Relaxed structures: Sr3Cu2In4

Films of Sr3Cu2In4 with (110) faces were cut to different thicknesses. Each has the bulk's composition, and bare surfaces. Indices refer to the conventional cell of the ordered crystal (C2/m). The in-plane lattice was held at the bulk's, and all atoms relaxed.

Sr3Cu2In4 (C2/m), relaxed in PBEsol:
{"group": "C2/m", "cell": {"a": 11.481, "b": 4.71, "c": 9.349, "beta": 111.54}, "sites": [["Cu", "4i", 0.0921, 0.5, 0.2636], ["In", "4i", 0.0212, 0, 0.3528], ["In", "4i", 0.2369, 0.5, 0.0868], ["Sr", "2a", 0, 0, 0], ["Sr", "4i", 0.182, 0.5, 0.6379]]}

The (110) surface of Sr3Cu2In4 (C2/m), 4.3 Å film, relaxed in r2SCAN:
9
Lattice="6.2937 -0.0479 0 -3.1399 8.9767 0 0 0 16.5164" pbc="T T F"
Cu 0.666 1.882 6.938
Sr 0.915 5.091 6.887
In 4.903 0.307 7.198
In 3.023 2.56 7.661
Sr -1.321 8.305 8.258
In 3.768 5.026 8.855
In 1.888 7.279 9.319
Sr -0.418 2.543 9.629
Cu -0.169 5.752 9.578

The (110) surface of Sr3Cu2In4 (C2/m), 4.3 Å film, relaxed in PBEsol:
9
Lattice="6.2048 -0.0001 0 -3.0289 8.7929 0 0 0 16.5164" pbc="T T F"
Cu 0.644 1.87 6.926
Sr 0.916 5.031 6.913
In 4.829 0.307 7.168
In 2.993 2.527 7.677
Sr -1.241 8.147 8.258
In 3.759 4.974 8.839
In 1.923 7.194 9.348
Sr -0.368 2.471 9.603
Cu -0.096 5.631 9.591

The (110) surface of Sr3Cu2In4 (C2/m), 8.6 Å film, relaxed in r2SCAN:
18
Lattice="6.2937 -0.0479 0 -3.1399 8.9767 0 0 0 20.8262" pbc="T T F"
Sr 1.57 5.522 6.94
In 4.719 0.552 7.102
Cu 0.211 2.561 7.351
Sr -1.61 8.207 7.795
In -1.458 4.588 7.925
In 2.736 2.356 8.277
In 1.331 7.93 9.642
Cu -0.482 5.968 10.139
Sr -0.353 2.143 10.192
Sr 2.669 4.819 10.635
Cu 2.798 0.994 10.687
In -2.155 8.009 11.185
In -0.42 4.606 12.549
In 3.774 2.374 12.901
Sr 0.786 7.732 13.031
Cu 2.105 4.402 13.475
In 3.891 6.362 13.724
Sr 0.746 1.441 13.886

The (110) surface of Sr3Cu2In4 (C2/m), 8.6 Å film, relaxed in PBEsol:
18
Lattice="6.2048 -0.0001 0 -3.0289 8.7929 0 0 0 20.8262" pbc="T T F"
Sr 1.603 5.427 6.983
In 4.677 0.542 7.082
Cu 0.263 2.468 7.366
Sr -1.504 8.02 7.794
In -1.396 4.469 7.938
In 2.736 2.309 8.327
In 1.369 7.814 9.659
Cu -0.42 5.843 10.096
Sr -0.324 2.095 10.195
Sr 2.659 4.76 10.631
Cu 2.756 1.012 10.73
In -2.063 7.834 11.167
In -0.401 4.547 12.499
In 3.731 2.386 12.888
Sr 0.81 7.628 13.032
Cu 2.072 4.387 13.46
In 3.863 6.313 13.744
Sr 0.733 1.428 13.844

The (110) surface of Sr3Cu2In4 (C2/m), 12.9 Å film, relaxed in r2SCAN:
27
Lattice="6.2937 -0.0479 0 -3.1399 8.9767 0 0 0 25.136" pbc="T T F"
Sr 1.591 5.558 6.882
In 4.751 0.551 6.975
Cu 0.25 2.553 7.091
In -1.477 4.609 7.749
Sr -1.547 8.178 7.981
In 2.758 2.428 8.156
In 1.482 7.868 9.458
Sr -0.278 2.305 9.889
Cu -0.086 5.646 9.923
Cu 2.817 1.021 10.548
Sr 2.969 4.774 10.921
In -2.577 8.488 11.35
In -0.209 4.465 12.463
Sr 0.497 7.634 12.568
In 4.344 1.826 12.673
In 3.572 6.78 13.786
Sr 1.166 1.517 14.215
Cu 1.318 5.27 14.588
Cu 4.22 0.644 15.213
Sr 4.413 3.986 15.247
In -0.487 7.399 15.678
In 1.377 3.862 16.98
Sr 2.542 7.09 17.155
In 5.612 1.682 17.387
Cu 3.885 3.738 18.045
In -0.616 5.74 18.161
Sr 2.544 0.733 18.254

The (110) surface of Sr3Cu2In4 (C2/m), 12.9 Å film, relaxed in PBEsol:
27
Lattice="6.2048 -0.0001 0 -3.0289 8.7929 0 0 0 25.136" pbc="T T F"
In 4.672 0.606 6.982
Sr 1.588 5.524 6.954
Cu 0.263 2.536 7.125
In -1.442 4.561 7.799
Sr -1.486 8.056 7.999
In 2.719 2.445 8.222
In 1.494 7.802 9.492
Sr -0.268 2.293 9.905
Cu -0.08 5.601 9.961
Cu 2.772 1.043 10.573
Sr 2.933 4.728 10.938
In -2.461 8.313 11.346
In -0.19 4.394 12.47
Sr 0.547 7.501 12.568
In 4.314 1.815 12.666
In 3.555 6.689 13.79
Sr 1.19 1.482 14.198
Cu 1.351 5.166 14.563
Cu 4.203 0.608 15.175
Sr 4.392 3.916 15.231
In -0.399 7.2 15.644
In 1.405 3.764 16.915
Sr 2.581 6.946 17.137
In 5.566 1.649 17.337
Cu 3.86 3.673 18.011
Sr 2.536 0.685 18.182
In -0.548 5.604 18.154

The (110) surface of Sr3Cu2In4 (C2/m), 17.2 Å film, relaxed in r2SCAN:
36
Lattice="6.2937 -0.0479 0 -3.1399 8.9767 0 0 0 29.4459" pbc="T T F"
Sr 1.559 5.592 6.977
In 4.676 0.657 7.061
Cu 0.204 2.613 7.311
Sr -1.589 8.305 7.771
In -1.489 4.668 7.926
In 2.707 2.471 8.311
In 1.362 7.971 9.586
Sr -0.386 2.224 10.131
Cu -0.398 5.997 10.086
Cu 2.771 1.143 10.741
Sr 2.771 4.839 10.835
In -2.154 8.073 11.06
In -0.268 4.689 12.485
Sr 0.81 7.874 12.915
In 3.922 2.411 12.992
In 3.903 6.516 13.605
Sr 0.881 1.449 13.724
Cu 2.03 4.535 14.059
Cu 3.924 1.084 15.387
Sr -1.221 4.218 15.722
In -1.089 8.08 15.841
In 2.032 3.208 16.454
Sr 2.004 6.722 16.531
In -0.072 0.978 16.961
In -1.326 6.571 18.386
Sr 3.183 0.78 18.611
Cu 3.183 4.476 18.705
Sr 0.046 3.443 19.315
Cu 3.212 8.599 19.36
In 1.452 6.625 19.86
In 3.247 3.149 21.135
In 1.149 0.999 21.52
Sr -1.891 6.339 21.675
Cu -0.544 3.055 22.135
In 1.278 4.963 22.385
Sr 4.394 0.027 22.469

The (110) surface of Sr3Cu2In4 (C2/m), 17.2 Å film, relaxed in PBEsol:
36
Lattice="6.2048 -0.0001 0 -3.0289 8.7929 0 0 0 29.4459" pbc="T T F"
Sr 1.591 5.503 7.048
In 4.627 0.647 7.085
Cu 0.243 2.534 7.363
Sr -1.5 8.122 7.807
In -1.421 4.565 7.984
In 2.7 2.428 8.388
In 1.386 7.864 9.642
Cu -0.34 5.872 10.115
Sr -0.352 2.182 10.178
Cu 2.76 1.158 10.804
Sr 2.767 4.791 10.851
In -2.041 7.913 11.079
In -0.211 4.605 12.507
Sr 0.858 7.758 12.947
In 3.862 2.432 13.021
In 3.89 6.435 13.614
Sr 0.86 1.422 13.722
Cu 2.049 4.461 14.045
Cu 3.863 1.102 15.4
Sr -1.153 4.141 15.724
In -1.008 7.921 15.832
In 2.049 3.131 16.425
Sr 2.024 6.599 16.499
In -0.082 0.958 16.939
In -1.281 6.444 18.367
Sr 3.144 0.772 18.595
Cu 3.152 4.405 18.642
Sr 0.059 3.381 19.268
Cu 3.223 8.484 19.331
In 1.497 6.492 19.804
In 3.211 3.135 21.058
In 1.128 0.999 21.462
Sr -1.822 6.234 21.639
Cu -0.536 3.03 22.082
Sr 4.321 0.06 22.397
In 1.285 4.916 22.361
